Relaxed structures from a DFT study of interstitial Mo in BaTiO3 (P4mm)

They can include metastable forms and reference structures, such as a clean host or a free molecule. Learned potentials proposed many of the starting structures, and made any amorphous part.

A periodic cell (Ba12MoO36Ti12, charge +5, net moment 1 μB), relaxed in DD-RSH-CAM:
61
Lattice="-3.972 -7.944 -4.1134 3.972 -7.944 4.1134 -7.944 3.972 4.1134" pbc="T T T"
Mo -3.965 -7.522 -2.35
O -3.969 -9.519 -2.144
O -2.022 -3.965 -2.038
Ti -6.124 -5.813 -1.802
Ti -1.83 -5.785 -1.83
O -2.183 -7.951 -1.72
O -5.744 -7.924 -1.697
O -3.95 -6.042 -1.31
Ba -0.061 -7.993 -0.055
Ba -3.922 -11.881 -0.031
O -5.888 -9.977 0.036
Ba -7.929 -7.926 -0.026
Ba -8.091 -3.886 0.032
O -6.146 -5.906 0.142
O -1.818 -5.875 0.149
Ba -3.94 -3.894 0.087
O -5.929 -1.969 0.107
O -1.972 -1.918 0.145
O -9.903 -5.923 0.157
O -2.033 -9.994 0.257
Ba -3.955 -7.96 0.507
O -1.349 -14.294 0.689
Ti -5.958 -9.963 1.773
Ti -9.854 -6.032 1.921
Ti -1.997 -2.029 1.943
Ti -5.896 -1.865 1.887
Ti -1.982 -9.995 2.007
Ti -1.745 -5.993 2.008
Ti -5.981 -5.783 1.998
O -7.995 -1.936 2.024
O -5.894 0.002 2.003
O 0.008 -9.966 2.071
O -6.037 -8.167 2.145
O -1.909 -7.876 2.125
O -8.044 -5.926 2.141
O -4.128 -5.922 2.092
O 0.08 -5.947 2.132
O -6.011 -3.966 2.093
O 1.922 -3.972 2.059
O -1.858 -3.874 2.086
O -3.937 -1.936 2.079
O -1.969 -11.934 2.177
O -4.012 -10.004 2.181
Ba -3.953 -3.999 3.905
Ba -7.987 -8.086 4.026
Ba -3.989 -7.939 4.021
Ba 0.129 -7.946 4.047
O -6.021 -1.929 4.046
Ba -7.892 0.142 4.036
O -6.073 -6.032 4.118
O -1.899 -5.959 4.056
O -6.576 -10.329 4.778
Ti -1.973 -5.996 5.839
Ti -5.939 -2.001 5.772
O -3.88 -6.095 5.93
Ti -6.131 -6.006 5.879
O -6.04 -3.988 5.975
O -4.066 -2.042 6.022
O 0.051 -5.98 6.101
O -1.941 -4.063 6.062
Ba -4.017 -4.192 7.391

A periodic cell (Ba12MoO36Ti12, charge +4, net moment 2 μB), relaxed in DD-RSH-CAM:
61
Lattice="-3.972 -7.944 -4.1134 3.972 -7.944 4.1134 -7.944 3.972 4.1134" pbc="T T T"
Mo -3.683 -7.625 -2.379
Ti -6.066 -5.86 -2.156
O -3.899 -9.622 -2.054
O -5.669 -7.848 -2.014
Ti -1.784 -5.763 -1.822
O -2.001 -8.049 -1.624
O -4.089 -5.948 -1.62
Ba -7.895 -7.889 -0.09
O -5.905 -9.869 0.006
Ba -8.026 -3.922 -0.032
Ba -3.987 -3.939 0.023
O -1.887 -5.846 0.078
O -5.928 -1.947 0.113
O -1.943 -1.932 0.05
O -1.891 -13.887 0.199
O -1.986 -10.032 0.21
O -9.878 -5.866 0.217
O -6.054 -5.947 0.234
Ba -4.001 -7.909 0.44
O -10.429 -2.481 0.637
Ti -5.993 -9.927 1.745
Ti -1.975 -1.985 1.858
Ti -5.874 -1.862 1.889
Ti -2.022 -10.038 1.961
Ti -9.799 -6.04 1.977
Ti -1.922 -5.981 1.99
O 0.068 -5.891 2.035
Ti -6.017 -5.804 1.985
O -1.872 -3.811 2.045
O -7.955 -1.921 2.043
O -3.911 -1.899 2.031
O -5.892 0.023 2.007
O -3.945 1.965 2.048
O -3.961 -9.956 2.136
O 0.033 -9.969 2.054
O -9.925 -7.926 2.054
O -1.92 -7.833 2.067
O -3.883 -5.89 2.091
O -5.953 -3.948 2.096
O -1.988 -11.91 2.176
O -5.958 -8.103 2.171
O -7.937 -5.956 2.17
Ba -3.955 -3.942 3.908
Ba -7.926 -8.068 4.035
Ba -3.95 -7.916 4.035
Ba 0.083 -7.92 3.98
Ba 0.029 -3.929 4.005
O -5.992 -6.009 4.148
O -1.876 -5.936 4.058
Ba -7.941 -3.972 4.103
O -5.976 -1.892 4.108
Ba -7.852 0.167 4.06
Ti -1.944 -5.958 5.845
Ti -6.114 -5.983 5.913
Ti -6.002 -1.933 5.864
O -3.841 -6.047 5.979
O -6.034 -3.975 5.989
O -3.975 -1.993 6.032
O -1.934 -4.001 6.051
O -5.943 -7.944 6.152
Ba -4.063 -4.101 7.382

A periodic cell (Ba12MoO36Ti12, charge +3, net moment 3 μB), relaxed in DD-RSH-CAM:
61
Lattice="-3.972 -7.944 -4.1134 3.972 -7.944 4.1134 -7.944 3.972 4.1134" pbc="T T T"
Ba -3.952 -7.889 -3.456
Ti -5.975 -5.857 -2.121
O -1.969 -11.934 -1.983
O -7.973 -5.951 -1.993
O -1.962 -3.938 -1.985
O -3.943 -9.946 -1.946
O -5.986 -7.98 -1.949
O -1.923 -7.926 -1.925
O -3.998 -5.903 -1.916
Ba -3.992 -3.977 -0.076
Ba -3.957 -7.912 -0.009
Ba -8 -3.956 -0.038
O -5.968 -9.935 0.145
O -6.027 -5.97 0.107
O -1.926 -5.947 0.088
O -1.95 -1.953 0.146
O -5.988 -1.944 0.086
O -1.993 -13.889 0.216
O -1.965 -9.953 0.151
O -9.924 -5.953 0.224
Ti -5.995 -1.969 1.847
Ti -1.995 -9.906 1.919
Ti -5.847 -9.806 1.898
Ti -6.06 -5.967 1.868
Ti -1.985 -5.989 1.861
Ti -2.006 -1.97 1.919
Ti -9.903 -5.979 1.989
O -3.938 -6 1.997
O -6.013 -3.968 2.004
O -1.955 -3.985 2.042
Ti -9.827 -1.958 2.003
O -3.991 -1.972 2.021
O -5.98 -11.905 2.133
O -2.019 -11.896 2.137
O -3.982 -9.904 2.081
O 0.018 -9.943 2.096
O -5.965 -7.952 2.079
O -1.955 -7.947 2.059
O 2.024 -7.941 2.124
O -7.922 -5.994 2.12
O 0.027 -5.958 2.084
O -7.919 -1.935 2.099
O -5.953 0.016 2.07
O -7.925 -9.963 2.152
Ba -3.995 -3.999 3.501
Ba -3.964 -7.893 4.035
Ba -3.979 -0.039 4.04
Ba -7.955 -8.005 4.081
Ba 0.06 -7.947 4.051
Ba -7.912 -3.974 4.053
Ba -0.031 -3.955 4.057
Ba -7.945 0.079 4.079
O -5.963 -5.975 4.248
O -1.952 -5.971 4.233
O -5.944 -9.911 4.34
O -5.96 -1.962 4.256
Ti -6.085 -6.076 6.02
Ti -1.858 -6.081 5.995
Ti -6.088 -1.864 6.015
O -3.946 -5.927 6.219
Mo -3.964 -3.977 6.22

A periodic cell (Ba12MoO36Ti12, charge +2, net moment 4 μB), relaxed in DD-RSH-CAM:
61
Lattice="-3.972 -7.944 -4.1134 3.972 -7.944 4.1134 -7.944 3.972 4.1134" pbc="T T T"
Ti -6.037 -5.868 -2.201
O -3.945 -9.972 -2.009
O -6.004 -7.931 -1.992
Mo -3.965 -7.937 -2.04
O -1.927 -7.927 -1.982
O -7.926 -5.934 -2.023
O -3.962 -5.899 -1.964
O -1.978 -3.962 -2.029
Ba -7.901 -7.932 -0.054
Ba -7.966 -3.948 -0.054
Ba -3.959 -11.842 -0.032
Ba -0.046 -7.916 -0.029
Ba -3.976 -4.006 -0.019
O -1.978 -13.878 0.149
O -5.914 -9.88 0.146
O -9.908 -5.948 0.124
O -1.981 -1.982 0.142
O -1.98 -9.916 0.225
O -5.96 -5.943 0.219
O -1.974 -5.932 0.224
O -5.936 -1.998 0.155
Ba -3.938 -7.881 0.628
Ti -5.964 -9.91 1.918
Ti -9.853 -6.024 1.889
Ti -5.966 -1.964 1.929
Ti -2.066 -2.042 1.919
Ti -9.86 -1.9 1.907
O -5.925 -11.913 2.035
Ti -1.94 -9.953 1.995
Ti -6.006 -5.871 1.997
Ti -1.908 -5.893 2.007
O -1.987 -11.918 2.137
O 0.022 -9.963 2.122
O -9.91 -7.925 2.076
O -7.961 -5.956 2.121
O 0.031 -5.897 2.103
O -5.992 -3.947 2.138
O -1.975 -3.939 2.134
O -3.958 -2 2.103
O -7.944 -1.938 2.087
O -5.919 0.018 2.067
O -3.962 -9.932 2.171
O -5.977 -7.958 2.167
O -1.923 -7.93 2.192
O -3.972 -5.902 2.198
Ba -7.955 -7.972 4.044
Ba 0.038 -7.941 4.05
Ba -3.985 -3.962 4.022
Ba -7.946 0.057 4.035
Ba -3.955 -7.918 4.121
O -6.018 -5.965 4.218
O -1.918 -5.941 4.206
O -5.986 -1.93 4.198
O -5.977 -9.934 4.262
Ti -6.031 -5.979 5.981
Ti -1.95 -5.984 5.976
Ti -5.999 -1.937 5.962
O -3.95 -5.988 6.108
O -6.009 -3.96 6.114
O -3.983 -1.958 6.13
Ba -3.995 -3.985 7.606

A periodic cell (Ba12MoO36Ti12, charge +1, net moment 3 μB), relaxed in DD-RSH-CAM:
61
Lattice="-3.972 -7.944 -4.1134 3.972 -7.944 4.1134 -7.944 3.972 4.1134" pbc="T T T"
Ti -5.972 -5.92 -2.178
Mo -3.969 -7.957 -2.049
O -7.948 -5.922 -2.015
O -3.967 -5.88 -1.97
O -1.979 -3.946 -2.028
Ba -7.958 -3.946 -0.057
Ba -3.944 -11.869 -0.016
Ba -0.032 -7.912 -0.012
Ba -3.962 -3.981 0.007
O -5.899 -9.868 0.129
O -9.935 -5.927 0.121
O -5.935 -1.998 0.147
O -1.966 -1.963 0.146
O -1.962 -13.891 0.162
O -1.99 -9.911 0.211
O -5.95 -5.951 0.204
O -1.98 -5.939 0.213
Ba -3.927 -7.875 0.636
Ti -5.96 -9.912 1.91
Ti -9.927 -5.959 1.899
Ti -9.902 -1.954 1.917
Ti -5.953 -1.966 1.935
Ti -1.999 -1.979 1.937
O -5.928 -11.9 2.024
Ti -1.929 -9.97 1.997
Ti -6.044 -5.879 1.996
Ti -1.924 -5.865 2.015
O -1.991 -11.902 2.14
O 0.018 -9.96 2.117
O -9.903 -7.946 2.079
O -7.939 -5.961 2.114
O 0.034 -5.903 2.103
O -9.84 -3.951 2.124
O -5.99 -3.956 2.13
O -1.984 -3.963 2.137
O 0.015 -2.082 2.098
O -3.983 -2.001 2.111
O -7.933 -1.935 2.088
O -5.924 0.03 2.069
O -2.073 0.024 2.117
O -3.973 -9.93 2.169
O -5.971 -7.96 2.165
O -1.926 -7.939 2.195
O -3.957 -5.909 2.202
Ba -7.956 -7.965 4.034
Ba 0.038 -7.948 4.042
Ba -3.984 -3.957 4.011
Ba -7.955 0.049 4.022
Ba -3.957 -7.93 4.137
Ba -3.959 0.021 4.075
O -6.018 -5.969 4.206
O -1.911 -5.943 4.206
O -5.989 -1.927 4.191
O -5.994 -9.947 4.263
Ti -6.012 -6 5.977
Ti -1.917 -5.986 5.983
Ti -6.007 -1.913 5.964
O -3.966 -5.984 6.104
O -6.008 -3.957 6.113
O -3.967 -1.957 6.121
Ba -3.997 -3.983 7.597

A periodic cell (Ba12MoO36Ti12, net moment 2 μB), relaxed in DD-RSH-CAM:
61
Lattice="-3.972 -7.944 -4.1134 3.972 -7.944 4.1134 -7.944 3.972 4.1134" pbc="T T T"
Ti -5.958 -5.959 -2.179
Mo -3.975 -7.95 -2.044
O -3.872 -5.896 -1.972
O -1.974 -3.964 -2.041
Ba -7.955 -3.968 -0.066
Ba -3.954 -11.89 -0.01
Ba -0.038 -7.91 -0.014
O -9.958 -5.938 0.05
Ba -3.969 -4.02 -0.023
O -1.955 -13.931 0.083
O -2.02 -2.029 0.142
O -5.922 -9.9 0.15
O -1.99 -9.908 0.165
O -5.935 -5.965 0.165
O -1.963 -5.933 0.237
O -5.934 -2.005 0.153
Ba -3.93 -7.897 0.64
Ti -5.961 -9.938 1.924
Ti -9.929 -5.962 1.906
Ti -2.052 -2.051 1.93
Ti -5.954 -1.995 1.945
Ti -9.866 -1.922 1.885
O -5.934 -11.895 2.043
Ti -1.926 -10.007 1.976
O 1.928 -7.991 2.003
Ti -6.054 -5.909 1.985
Ti -1.937 -5.91 2.034
O -1.982 -11.847 2.123
O 0.007 -9.964 2.098
O -7.885 -5.954 2.095
O 0.021 -5.933 2.129
O -5.98 -3.96 2.12
O 1.992 -4.042 2.08
O -9.861 -3.875 2.126
O -0.084 -2.061 2.114
O -3.995 -2.031 2.126
O -7.93 -1.942 2.09
O -2.061 -0.096 2.126
O -5.944 -0.005 2.086
O -4.037 1.981 2.104
O -3.969 -9.931 2.166
O -5.968 -7.952 2.156
O -1.929 -7.924 2.198
O -3.937 -5.923 2.2
O -1.997 -3.972 2.166
Ba -7.964 -7.985 4.032
Ba 0.038 -7.959 4.048
Ba -3.992 -3.984 4.034
Ba -7.95 0.038 4.046
Ba -3.932 -7.923 4.129
Ba -3.962 -0.009 4.087
O -5.954 -9.927 4.225
O -6.018 -5.981 4.18
O -1.935 -5.957 4.235
O -5.994 -1.966 4.215
Ti -6.002 -5.992 5.962
Ti -1.888 -6.015 6.046
Ti -6.016 -1.909 6.023
O -4.031 -6.004 6.109
O -3.955 -1.978 6.138
Ba -4.01 -4.01 7.6

A periodic cell (Ba12MoO36Ti12, charge +6), relaxed in r2SCAN:
61
Lattice="-3.972 -7.944 -4.1134 3.972 -7.944 4.1134 -7.944 3.972 4.1134" pbc="T T T"
Ti -6.082 -6.002 -2.318
O -3.904 -6.028 -2.209
O -3.948 -9.918 -2.068
Ba -4.27 -4.016 -0.775
Ba -7.91 -3.972 -0.117
Ba -3.9 -11.898 0.01
O -2.004 -9.845 -0.028
Ba -3.875 -7.749 -0.02
O -5.864 -9.764 0.082
O -5.919 -5.965 0.055
O -9.896 -5.928 0.054
O -5.929 -1.973 0.11
O -2.3 -5.304 0.619
O -2.338 -2.649 0.595
Mo -3.441 -3.951 1.727
Ti -9.953 -1.964 1.721
O -2.097 -11.912 1.819
Ti -2.063 -9.886 1.773
O -0.028 -9.919 1.934
Ti -6.002 -6.005 1.899
Ti -9.889 -5.837 1.908
O -5.447 -3.959 1.911
Ti -6.04 -1.927 1.933
O -5.895 -11.899 2.039
Ti -5.916 -9.922 1.985
O -3.932 -9.867 2.036
O -1.964 -7.919 2.001
O -7.876 -5.856 2.039
O -1.966 -0.016 1.993
O -3.93 1.93 2.05
O -7.893 -9.877 2.102
O -9.912 -7.927 2.057
O -5.865 -7.861 2.078
O 0.012 -5.952 2.116
O -9.896 -3.942 2.063
O -7.907 -2.057 2.073
O -5.88 -0.063 2.133
O 1.966 -8.134 2.234
Ti -1.793 -6.136 2.309
O -3.9 -5.741 2.313
O -3.891 -2.185 2.346
Ti -1.782 -1.788 2.284
O -2.087 -3.969 2.85
Ba -7.948 -7.911 3.932
O -5.897 -9.935 4.043
Ba 0.06 -8.123 4.112
Ba -3.961 -7.941 4.085
O 1.958 -6.01 4.104
O -5.966 -5.892 4.126
Ba -7.918 -3.924 4.07
Ba -7.979 -0.009 4.07
Ba -3.99 0.014 4.103
O -1.926 -6.106 4.238
O -5.983 -2.037 4.274
Ba -4.096 -3.948 4.587
Ti -6.046 -5.988 5.913
O -5.944 -8.003 6.099
Ti -2.022 -6 6.147
Ti -5.948 -1.839 6.102
O -3.918 -6.039 6.231
Ba -3.953 -3.982 8.158

A periodic cell (Ba12MoO36Ti12, charge +4, atomic moments summing to 1.9 μB), relaxed in r2SCAN:
61
Lattice="-3.972 -7.944 -4.1134 3.972 -7.944 4.1134 -7.944 3.972 4.1134" pbc="T T T"
Mo -3.636 -7.577 -2.385
Ti -6.071 -5.853 -2.154
O -1.996 -11.893 -2.058
O -3.882 -9.601 -2.068
O -5.645 -7.837 -2.023
Ti -1.794 -5.779 -1.825
O -1.932 -8.024 -1.69
O -4.057 -5.881 -1.669
Ba -7.899 -7.9 -0.074
O -5.897 -9.87 0.006
Ba -8.003 -3.925 -0.02
Ba -3.982 -3.918 0.035
O -1.949 -1.942 0.033
O -1.906 -13.904 0.139
O -9.902 -5.882 0.124
O -1.91 -5.872 0.083
O -5.927 -1.95 0.087
O -1.99 -9.994 0.167
O -6.024 -5.953 0.172
Ba -3.982 -7.923 0.409
Ti -5.995 -9.923 1.791
Ti -9.803 -6.046 1.95
Ti -1.969 -1.987 1.882
Ti -5.89 -1.888 1.914
Ti -2.008 -9.993 1.974
Ti -1.936 -5.977 2.036
Ti -5.985 -5.844 1.98
O -7.922 -1.935 2.045
O -3.896 -1.89 2.048
O -5.899 0.017 2.036
O -3.951 1.958 2.049
O -3.975 -9.953 2.15
O 0.02 -9.967 2.06
O -1.923 -7.875 2.096
O -7.936 -5.963 2.126
O -3.907 -5.9 2.098
O 0.048 -5.898 2.053
O -5.949 -3.95 2.088
O -1.868 -3.84 2.057
O -1.984 -11.905 2.151
O -5.958 -8.053 2.169
Ba -3.958 -3.941 3.928
Ba 0.059 -7.926 4.018
Ba 0.031 -3.932 4.036
Ba -7.934 -8.035 4.056
Ba -3.964 -7.939 4.065
O -5.985 -5.994 4.128
O -1.904 -5.94 4.075
Ba -7.932 -3.977 4.105
O -5.968 -1.911 4.104
Ba -7.875 0.119 4.074
O -6.434 -10.397 4.656
Ti -6.087 -5.989 5.934
Ti -1.965 -5.963 5.915
Ti -6.004 -1.945 5.911
O -3.892 -6.066 5.984
O -6.054 -3.966 5.993
O -3.975 -1.974 6.048
O -5.949 -7.935 6.149
O -1.935 -4 6.067
Ba -4.097 -4.113 7.406
